Relaxed structures: Ta6CN2

The C and N atoms of Ta6CN2 were arranged in different patterns on the sites that they share. All patterns used one cell of 18 atoms with 6 of these sites, and the atoms and the lattice relaxed.

Ta6CN2 (P-31m), P-31m order with 67% unlike pairs, relaxed in r2SCAN (VASP):
{"group": "P-31m", "cell": {"a": 5.329, "c": 4.936}, "sites": [["C", "1a", 0, 0, 0], ["N", "2d", "1/3", "2/3", 0.5], ["Ta", "6k", 0, 0.3342, 0.7523]]}

Ta6CN2 (P-31m), P-31m order with 67% unlike pairs, relaxed in PBE (Quantum ESPRESSO):
{"group": "P-31m", "cell": {"a": 5.343, "c": 4.952}, "sites": [["C", "1a", 0, 0, 0], ["N", "2d", "1/3", "2/3", 0.5], ["Ta", "6k", 0, 0.3338, 0.7519]]}

Ta6CN2 (P-31c), relaxed in PBE (Quantum ESPRESSO):
{"group": "P-31c", "cell": {"a": 5.341, "c": 9.892}, "sites": [["C", "2d", "1/3", "2/3", 0.75], ["N", "2b", 0, 0, 0], ["N", "2c", "1/3", "2/3", 0.25], ["Ta", "12i", 0.0003, 0.3363, 0.3771]]}

Ta6CN2 (P-31m), P-31m order with 33% unlike pairs, relaxed in r2SCAN (VASP):
{"group": "P-31m", "cell": {"a": 5.331, "c": 9.853}, "sites": [["C", "2c", "1/3", "2/3", 0], ["N", "2d", "1/3", "2/3", 0.5], ["N", "2e", 0, 0, 0.2518], ["Ta", "6k", 0, 0.3346, 0.627], ["Ta", "6k", 0, 0.3383, 0.1278]]}

Ta6CN2 (P-31m), P-31m order with 33% unlike pairs, relaxed in PBE (Quantum ESPRESSO):
{"group": "P-31m", "cell": {"a": 5.343, "c": 9.892}, "sites": [["C", "2c", "1/3", "2/3", 0], ["N", "2d", "1/3", "2/3", 0.5], ["N", "2e", 0, 0, 0.2515], ["Ta", "6k", 0, 0.3342, 0.6267], ["Ta", "6k", 0, 0.3377, 0.1274]]}
